Relaxed structures: RuCo2GeSi2

A uniaxial stress strained RuCo2GeSi2 along [001]. Positive strain is tensile. Indices refer to the conventional cell of the ordered crystal (Amm2). The atoms and the rest of the lattice relaxed, so that the only stress is the imposed one.

RuCo2GeSi2 (Amm2), -1% uniaxial strain along [001], spin-polarized, relaxed in PBEsol:
{"group": "Amm2", "cell": {"a": 2.87, "b": 4.051, "c": 12.003}, "sites": [["Co", "2a", 0, 0, 0.0049], ["Co", "2a", 0, 0, 0.3318], ["Ge", "2b", 0.5, 0, 0.8412], ["Ru", "2a", 0, 0, 0.6625], ["Si", "2b", 0.5, 0, 0.1649], ["Si", "2b", 0.5, 0, 0.4948]]}

RuCo2GeSi2 (Amm2), -1% uniaxial strain along [001], spin-polarized, relaxed in r2SCAN:
{"group": "Amm2", "cell": {"a": 2.875, "b": 4.074, "c": 12.025}, "sites": [["Co", "2a", 0, 0, 0.0033], ["Co", "2a", 0, 0, 0.3338], ["Ge", "2b", 0.5, 0, 0.8406], ["Ru", "2a", 0, 0, 0.6622], ["Si", "2b", 0.5, 0, 0.1646], ["Si", "2b", 0.5, 0, 0.4956]]}

RuCo2GeSi2 (Amm2), +1% uniaxial strain along [001], spin-polarized, relaxed in PBEsol:
{"group": "Amm2", "cell": {"a": 2.848, "b": 4.024, "c": 12.245}, "sites": [["Co", "2a", 0, 0, 0.0054], ["Co", "2a", 0, 0, 0.3311], ["Ge", "2b", 0.5, 0, 0.8411], ["Ru", "2a", 0, 0, 0.662], ["Si", "2b", 0.5, 0, 0.165], ["Si", "2b", 0.5, 0, 0.4954]]}

RuCo2GeSi2 (Amm2), +1% uniaxial strain along [001], spin-polarized, relaxed in r2SCAN:
{"group": "Amm2", "cell": {"a": 2.866, "b": 4.032, "c": 12.268}, "sites": [["Co", "2a", 0, 0, 0.0032], ["Co", "2a", 0, 0, 0.3343], ["Ge", "2b", 0.5, 0, 0.8404], ["Ru", "2a", 0, 0, 0.6618], ["Si", "2b", 0.5, 0, 0.164], ["Si", "2b", 0.5, 0, 0.4963]]}

RuCo2GeSi2 (Amm2), +2% uniaxial strain along [001], spin-polarized, relaxed in PBEsol:
{"group": "Amm2", "cell": {"a": 2.839, "b": 4.008, "c": 12.366}, "sites": [["Co", "2a", 0, 0, 0.0058], ["Co", "2a", 0, 0, 0.3305], ["Ge", "2b", 0.5, 0, 0.8412], ["Ru", "2a", 0, 0, 0.6618], ["Si", "2b", 0.5, 0, 0.165], ["Si", "2b", 0.5, 0, 0.4957]]}

RuCo2GeSi2 (Amm2), +2% uniaxial strain along [001], spin-polarized, relaxed in r2SCAN:
{"group": "Amm2", "cell": {"a": 2.861, "b": 4.013, "c": 12.389}, "sites": [["Co", "2a", 0, 0, 0.0032], ["Co", "2a", 0, 0, 0.3346], ["Ge", "2b", 0.5, 0, 0.8404], ["Ru", "2a", 0, 0, 0.6616], ["Si", "2b", 0.5, 0, 0.1636], ["Si", "2b", 0.5, 0, 0.4967]]}

RuCo2GeSi2 (Amm2), +2% uniaxial strain along [001], other dimensions held, spin-polarized, relaxed in PBEsol:
{"group": "Amm2", "cell": {"a": 2.857, "b": 4.039, "c": 12.366}, "sites": [["Co", "2a", 0, 0, 0.0055], ["Co", "2a", 0, 0, 0.331], ["Ge", "2b", 0.5, 0, 0.841], ["Ru", "2a", 0, 0, 0.6617], ["Si", "2b", 0.5, 0, 0.1649], ["Si", "2b", 0.5, 0, 0.4959]]}

RuCo2GeSi2 (Amm2), +2% uniaxial strain along [001], other dimensions held, spin-polarized, relaxed in r2SCAN:
{"group": "Amm2", "cell": {"a": 2.87, "b": 4.052, "c": 12.389}, "sites": [["Co", "2a", 0, 0, 0.0033], ["Co", "2a", 0, 0, 0.3344], ["Ge", "2b", 0.5, 0, 0.8403], ["Ru", "2a", 0, 0, 0.6614], ["Si", "2b", 0.5, 0, 0.1638], ["Si", "2b", 0.5, 0, 0.4967]]}
